HfZr2MoF12 (R-3m)

The starting structure is that of ZrVF6 (Fm-3m), with V replaced by equal parts of Hf and Mo in one ordered arrangement.

The geometry is from PBEsol (VASP, 520 eV cutoff) under symmetry constraints. Values from the machine-learned potential PET-MAD-S 1.6 follow a separate relaxation.

Computing times, on virtual CPUs of a shared server
Method | k-points | One run
PBEsol (VASP) | 6×6×6 | 4.1 min on 6 CPUs
PET-MAD-S 1.6 | n/a | under 1 s on 1 CPU
One run is the wall time to compute the 16-atom cell from scratch, at fixed geometry with those k-points, plus any analysis of its bands, orbitals and charges, which differs between methods.

A machine-learned potential finds that this structure, once disturbed, distorts and gains at least 8 meV per atom. The density of states is a broadened average over interpolated bands, and can be 20% or more from the value at the Fermi level itself. The k-mesh alone can make changes of about 3% in the density of states, so its trend here is hardly resolved.

The crystal is trigonal (R-3m). Its primitive cell in extended XYZ format, in Å:
16
Lattice="0 0 5.9412 0 -5.1452 2.9706 9.2298 1.7151 -2.9706" pbc="T T T"
F 1.123 -4.302 7.451
F 1.123 -4.302 4.431
F 8.106 0.872 -1.51
F 1.123 -1.687 5.941
F 8.106 -1.744 0
F 8.106 0.872 1.51
F 5.776 -0.854 1.479
F 5.776 -0.854 4.462
F 3.454 -2.576 4.462
F 5.776 -3.437 2.971
F 3.454 0.007 2.971
F 3.454 -2.576 1.479
Zr 6.84 0 0
Zr 2.389 -3.43 5.941
Mo 4.615 -1.715 2.971
Hf 0 0 0

Formation energy (eV/atom): PBEsol gives −3.044, PET-MAD-S 1.6 gives −3.290
Volume per atom (Å³): PBEsol gives 17.63, PET-MAD-S 1.6 gives 17.96
Bulk modulus (GPa): PET-MAD-S 1.6 gives 85
Density of states within 0.4 eV of E_F (states/eV per atom): PBEsol gives 0.60

It has no band gap in PBEsol, and the states at the Fermi level are mainly Mo d and Zr d.

At 0 K, PET-MAD-S 1.6 finds no imaginary vibration in a supercell of 64 atoms.